Relaxed structures: MnCu2Zn

Biaxial strain was applied to MnCu2Zn in the (001) plane. Positive strain is tensile. The atoms and the rest of the lattice relaxed, so that the only stress is the imposed one.

MnCu2Zn (P4/mmm), spin-polarized, relaxed in PBEsol:
{"group": "P4/mmm", "cell": {"a": 2.65, "c": 6.912}, "sites": [["Cu", "2h", 0.5, 0.5, 0.2504], ["Mn", "1a", 0, 0, 0], ["Zn", "1b", 0, 0, 0.5]]}

MnCu2Zn (P4/mmm), -0.5% biaxial strain in the (001) plane, spin-polarized, relaxed in PBEsol:
{"group": "P4/mmm", "cell": {"a": 2.637, "c": 6.964}, "sites": [["Cu", "2h", 0.5, 0.5, 0.2502], ["Mn", "1a", 0, 0, 0], ["Zn", "1b", 0, 0, 0.5]]}

MnCu2Zn (P4/mmm), -1% biaxial strain in the (001) plane, spin-polarized, relaxed in PBEsol:
{"group": "P4/mmm", "cell": {"a": 2.624, "c": 7.017}, "sites": [["Cu", "2h", 0.5, 0.5, 0.2499], ["Mn", "1a", 0, 0, 0], ["Zn", "1b", 0, 0, 0.5]]}

MnCu2Zn (P4/mmm), -1.5% biaxial strain in the (001) plane, spin-polarized, relaxed in PBEsol:
{"group": "P4/mmm", "cell": {"a": 2.61, "c": 7.071}, "sites": [["Cu", "2h", 0.5, 0.5, 0.2497], ["Mn", "1a", 0, 0, 0], ["Zn", "1b", 0, 0, 0.5]]}

MnCu2Zn (P4/mmm), -1.5% biaxial strain in the (001) plane, other dimensions held, spin-polarized, relaxed in PBEsol:
{"group": "P4/mmm", "cell": {"a": 2.61, "c": 6.911}, "sites": [["Cu", "2h", 0.5, 0.5, 0.2502], ["Mn", "1a", 0, 0, 0], ["Zn", "1b", 0, 0, 0.5]]}
